Relaxed structures: W2S3Se

In W2S3Se, one Se atom in 4 was replaced by P, Cl or As. All runs used one cell of 24 atoms, in which the atoms and the lattice relaxed.

P substituting for Se in W2S3Se (P3m1), 1 in 4, relaxed in PBE+D3(BJ) (GPAW):
{"group": "P3m1", "cell": {"a": 6.375, "c": 12.087}, "sites": [["P", "1a", 0, 0, 0.8766], ["S", "1a", 0, 0, 0.6148], ["S", "1c", "2/3", "1/3", 0.1223], ["S", "1c", "2/3", "1/3", 0.3802], ["S", "3d", 0.1657, 0.3313, 0.1218], ["S", "3d", 0.167, 0.334, 0.3805], ["S", "3d", 0.501, 0.002, 0.6179], ["Se", "3d", 0.0009, 0.5005, 0.8871], ["W", "1a", 0, 0, 0.2517], ["W", "1c", "2/3", "1/3", 0.7452], ["W", "3d", 0.0004, 0.5002, 0.2509], ["W", "3d", 0.1646, 0.3292, 0.7448]]}

Cl substituting for Se in W2S3Se (P3m1), 1 in 4, relaxed in PBE+D3(BJ) (GPAW):
{"group": "P3m1", "cell": {"a": 6.333, "c": 12.28}, "sites": [["Cl", "1a", 0, 0, 0.8856], ["S", "1a", 0, 0, 0.6118], ["S", "1c", "2/3", "1/3", 0.1239], ["S", "1c", "2/3", "1/3", 0.3804], ["S", "3d", 0.0052, 0.5026, 0.6172], ["S", "3d", 0.1665, 0.3331, 0.1241], ["S", "3d", 0.1666, 0.3332, 0.3801], ["Se", "3d", 0.5002, 0.0005, 0.8848], ["W", "1a", 0, 0, 0.252], ["W", "1c", "2/3", "1/3", 0.7428], ["W", "3d", 0.1622, 0.3243, 0.7428], ["W", "3d", 0.5002, 0.0003, 0.2521]]}

As substituting for Se in W2S3Se (P3m1), 1 in 4, spin-polarized, relaxed in PBE+D3(BJ) (GPAW):
{"group": "P3m1", "cell": {"a": 6.377, "c": 12.169}, "sites": [["As", "1a", 0, 0, 0.8891], ["S", "1a", 0, 0, 0.6143], ["S", "1c", "2/3", "1/3", 0.1241], ["S", "1c", "2/3", "1/3", 0.3806], ["S", "3d", 0.1664, 0.3327, 0.1239], ["S", "3d", 0.1667, 0.3335, 0.3807], ["S", "3d", 0.5004, 0.0009, 0.616], ["Se", "3d", 0.0005, 0.5003, 0.8838], ["W", "1a", 0, 0, 0.2525], ["W", "1c", "2/3", "1/3", 0.7424], ["W", "3d", 0.0002, 0.5001, 0.2523], ["W", "3d", 0.1646, 0.3293, 0.7422]]}
